Computed properties of Pb2CdHgSe4 (I-42m)

This crystal was built from Mg2CdHgSe4 (I-42m) by replacing Mg by Pb.

How was it computed?
PBEsol: plane-wave DFT (GPAW), gave the structure
HSE06: hybrid DFT (VASP), relaxed for itself
PET-OMAD-S: machine-learned potential, relaxed for itself

Computing times, on virtual CPUs of a shared Intel Xeon server
Method | k-points | One run
PBEsol (GPAW) | 6×6×6 | 4.4 min on 2 CPUs
r2SCAN (VASP) | 6×6×6 | not given
mTASK (VASP) | 6×6×6 | not given
HSEsol (VASP) | 3×3×3 | not given
HSE06 (VASP) | 3×3×3 | not given
PET-OMAD-S | n/a | under 1 s on 1 CPU
One run is the wall time to compute the 8-atom cell from scratch, at fixed geometry with those k-points, plus any analysis of its bands, orbitals and charges, which differs between methods. Semilocal runs correct the energies, forces and stresses of HSEsol (VASP) and HSE06 (VASP) for a coarse k-mesh, and a single run's time leaves them out.

A machine-learned potential finds that this structure, once disturbed, distorts and gains at least 53 meV per atom. Spin-orbit coupling is left out of the properties listed below, though the crystal holds Hg and Pb. The HSE06 k-mesh is coarse, which can put its gap about 0.05 eV off.

Where are the atoms?
The crystal is tetragonal, I-42m (No. 121), with a = 6.366 Å, c = 13.187 Å. Its sites are Pb 4d (0, 1/2, 1/4); Se 8i (0.252, 0.252, 0.1086); Cd 2b (0, 0, 1/2); Hg 2a (0, 0, 0). Cd has 4 Se at 2.65 Å; Hg has 4 Se at 2.68 Å; Pb has 4 Se at 2.92 Å.

What does the calculation predict?
Property | Method and value
Band gap (eV) | PBEsol gives 0.32, HSE06 gives 1.02
Formation energy (eV/atom) | PBEsol gives −0.293, HSE06 gives −0.424, PET-OMAD-S gives −0.304
Volume per atom (Å³) | PBEsol gives 33.40, HSE06 gives 34.48, PET-OMAD-S gives 33.33
Harmonic-mean electron mass (m_e) | PBEsol gives 0.254, HSE06 gives 0.276
Harmonic-mean hole mass (m_e) | PBEsol gives 0.70, HSE06 gives 0.70
Highest TO phonon at Γ (cm⁻¹) | PBEsol gives 165, PET-OMAD-S gives 158

In PBEsol the gap is indirect; the valence edge is mainly Se p and Pb s. mTASK in the program VASP disagrees on the band gap, giving 1.29 eV.

What is known of its stability?
At 0 K, PBEsol finds it unstable against strain.